Relaxed structures: Sc5Si2Te2

Films of Sc5Si2Te2 were cut with (001), (100) or (110) faces. Each has the bulk's composition, and bare surfaces. Indices refer to the conventional cell of the ordered crystal (Cmce). The in-plane lattice was held at the bulk's, and all atoms relaxed.

Sc5Si2Te2 (Cmce), relaxed in PBEsol:
{"group": "Cmce", "cell": {"a": 14.184, "b": 7.222, "c": 7.233}, "sites": [["Sc", "4a", 0, 0, 0], ["Sc", "16g", 0.1238, 0.1664, 0.3319], ["Si", "8f", 0, 0.1291, 0.6275], ["Te", "8d", 0.2064, 0, 0]]}

The (001) surface of Sc5Si2Te2 (Cmce), 10.8 Å film, relaxed in r2SCAN:
27
Lattice="8.0525 -0.0057 0 -3.3198 6.5206 0 0 0 22.6655" pbc="T T F"
Sc 4.364 3.517 6.622
Sc -0.679 5.056 6.622
Si -1.288 2.529 6.916
Te 2.624 1.289 7.501
Te 2.147 5.152 7.501
Sc -0.024 0.047 7.682
Si -2.081 4.086 8.682
Sc 5.311 1.317 8.902
Sc 0.543 2.995 8.902
Sc 3.743 4.662 10.084
Sc -1.239 6.231 10.084
Si -0.443 0.87 10.372
Te 3.732 1.9 11.333
Sc -1.66 3.26 11.333
Te 1.001 4.615 11.333
Si -2.877 5.651 12.294
Sc 5.972 0.284 12.582
Sc 0.99 1.853 12.582
Sc 4.189 3.52 13.763
Sc -0.578 5.198 13.763
Si -1.239 2.434 13.983
Sc -3.296 6.473 14.984
Te 2.586 1.363 15.164
Te 2.109 5.226 15.164
Si -2.032 3.992 15.749
Sc 5.411 1.459 16.044
Sc 0.369 2.998 16.044

The (001) surface of Sc5Si2Te2 (Cmce), 10.8 Å film, relaxed in PBEsol:
27
Lattice="7.9583 -0.0001 0 -3.2765 6.4356 0 0 0 22.6655" pbc="T T F"
Sc 4.313 3.446 6.675
Sc -0.642 4.975 6.675
Si -1.256 2.467 6.982
Te 2.597 1.262 7.541
Te 2.133 5.078 7.541
Sc -0.017 0.034 7.731
Si -2.048 4.023 8.718
Sc 5.238 1.266 8.948
Sc 0.577 2.945 8.948
Sc 3.672 4.583 10.092
Sc -1.185 6.163 10.092
Si -0.428 0.84 10.407
Te 3.69 1.879 11.333
Sc -1.638 3.218 11.333
Te 0.991 4.557 11.333
Si -2.849 5.595 12.259
Sc 5.866 0.273 12.574
Sc 1.01 1.852 12.574
Sc 4.105 3.491 13.718
Sc -0.556 5.17 13.718
Si -1.228 2.412 13.948
Sc -3.259 6.402 14.934
Te 2.549 1.358 15.124
Te 2.085 5.173 15.124
Si -2.021 3.969 15.684
Sc 5.324 1.46 15.991
Sc 0.369 2.989 15.991

The (100) surface of Sc5Si2Te2 (Cmce), 14.2 Å film, relaxed in r2SCAN:
36
Lattice="7.317 0 0 0 7.3322 0 0 0 25.9482" pbc="T T F"
Te 3.659 0 6.374
Te 0 3.666 6.374
Sc 1.274 1.277 7.67
Sc 4.933 2.389 7.67
Sc 2.384 4.943 7.67
Sc 6.043 6.055 7.67
Sc 3.659 0 9.422
Si 6.384 0.929 9.377
Si 2.726 2.738 9.377
Sc 0 3.666 9.422
Si 4.591 4.595 9.377
Si 0.933 6.404 9.377
Sc 1.209 1.228 11.15
Sc 4.867 2.438 11.15
Sc 2.45 4.894 11.15
Sc 6.108 6.104 11.15
Te 3.659 0 12.352
Te 0 3.666 12.352
Te 0 0 13.596
Te 3.659 3.666 13.596
Sc 4.867 1.228 14.799
Sc 1.209 2.438 14.799
Sc 6.108 4.894 14.799
Sc 2.45 6.104 14.799
Sc 0 0 16.527
Sc 3.659 3.666 16.527
Si 2.726 0.929 16.571
Si 6.384 2.738 16.571
Si 0.933 4.595 16.571
Si 4.591 6.404 16.571
Sc 4.933 1.277 18.279
Sc 1.274 2.389 18.279
Sc 6.043 4.943 18.279
Sc 2.384 6.055 18.279
Te 0 0 19.575
Te 3.659 3.666 19.575

The (100) surface of Sc5Si2Te2 (Cmce), 14.2 Å film, relaxed in PBEsol:
36
Lattice="7.2217 0 0 0 7.2333 0 0 0 25.9482" pbc="T T F"
Te 3.611 0 6.437
Te 0 3.617 6.437
Sc 1.263 1.266 7.701
Sc 4.874 2.35 7.701
Sc 2.348 4.883 7.701
Sc 5.958 5.967 7.701
Si 6.307 0.909 9.416
Si 2.696 2.707 9.416
Si 4.525 4.526 9.416
Si 0.914 6.324 9.416
Sc 3.611 0 9.458
Sc 0 3.617 9.458
Sc 1.204 1.223 11.191
Sc 4.815 2.394 11.191
Sc 2.407 4.84 11.191
Sc 6.017 6.01 11.191
Te 3.611 0 12.368
Te 0 3.617 12.368
Te 0 0 13.58
Te 3.611 3.617 13.58
Sc 4.815 1.223 14.757
Sc 1.204 2.394 14.757
Sc 6.017 4.84 14.757
Sc 2.407 6.01 14.757
Sc 0 0 16.49
Si 2.696 0.909 16.532
Si 6.307 2.707 16.532
Sc 3.611 3.617 16.49
Si 0.914 4.526 16.532
Si 4.525 6.324 16.532
Sc 4.874 1.266 18.247
Sc 1.263 2.35 18.247
Sc 5.958 4.883 18.247
Sc 2.348 5.967 18.247
Te 0 0 19.511
Te 3.611 3.617 19.511

The (110) surface of Sc5Si2Te2 (Cmce), 12.9 Å film, relaxed in r2SCAN:
36
Lattice="7.3322 0 0 0 8.0525 0 0 0 25.354" pbc="T T F"
Te 7.236 5.981 6.422
Sc 5.739 0.327 7.096
Si 4.622 2.679 7.103
Sc 2.433 1.156 7.525
Sc 7.269 3.261 7.693
Sc 4.904 5.199 8.058
Si 2.726 3.623 8.648
Sc 1.222 5.908 9.108
Te 0.139 0.692 9.302
Te 3.781 7.505 9.446
Sc 4.911 2.242 9.784
Si 6.407 4.486 10.206
Sc 1.258 2.88 10.815
Sc 3.681 4.96 11.042
Sc 6.122 7.026 11.311
Si 1 5.424 11.895
Te 3.684 2.34 12.401
Sc 2.522 7.644 12.382
Te 0.018 1.21 12.953
Sc 6.188 3.959 12.972
Si 4.666 6.18 13.459
Sc 2.456 4.577 14.043
Sc 0.015 6.643 14.312
Sc 4.924 0.671 14.539
Si 2.74 7.117 15.148
Sc 1.245 1.309 15.57
Te 0.115 4.098 15.908
Te 3.805 2.859 16.052
Sc 4.888 5.695 16.246
Si 6.392 7.98 16.706
Sc 1.238 6.404 17.296
Sc 3.603 0.289 17.661
Sc 6.099 2.395 17.829
Si 0.956 0.872 18.251
Sc 2.073 3.224 18.258
Te 3.57 5.622 18.932

The (110) surface of Sc5Si2Te2 (Cmce), 12.9 Å film, relaxed in PBEsol:
36
Lattice="7.2333 0 0 0 7.9583 0 0 0 25.354" pbc="T T F"
Te 7.166 5.906 6.502
Sc 5.592 0.264 7.236
Si 4.543 2.642 7.227
Sc 2.41 1.072 7.601
Sc 7.186 3.211 7.799
Sc 4.872 5.158 8.14
Si 2.712 3.559 8.697
Sc 1.219 5.842 9.145
Te 0.155 0.667 9.34
Te 3.719 7.41 9.534
Sc 4.859 2.158 9.899
Si 6.337 4.417 10.269
Sc 1.265 2.815 10.846
Sc 3.634 4.878 11.081
Sc 6.016 6.954 11.307
Si 0.96 5.346 11.896
Sc 2.468 7.582 12.326
Te 3.606 2.324 12.462
Te 7.222 1.186 12.892
Sc 6.084 3.886 13.028
Si 4.577 6.122 13.458
Sc 2.399 4.514 14.048
Sc 0.018 6.589 14.273
Sc 4.881 0.694 14.508
Si 2.72 7.05 15.085
Sc 1.243 1.352 15.455
Te 0.102 4.058 15.82
Te 3.771 2.842 16.014
Sc 4.835 5.626 16.209
Si 6.329 7.909 16.657
Sc 1.255 6.31 17.214
Sc 3.569 0.299 17.555
Sc 6.027 2.437 17.753
Si 0.926 0.867 18.127
Sc 1.975 3.246 18.118
Te 3.549 5.562 18.852
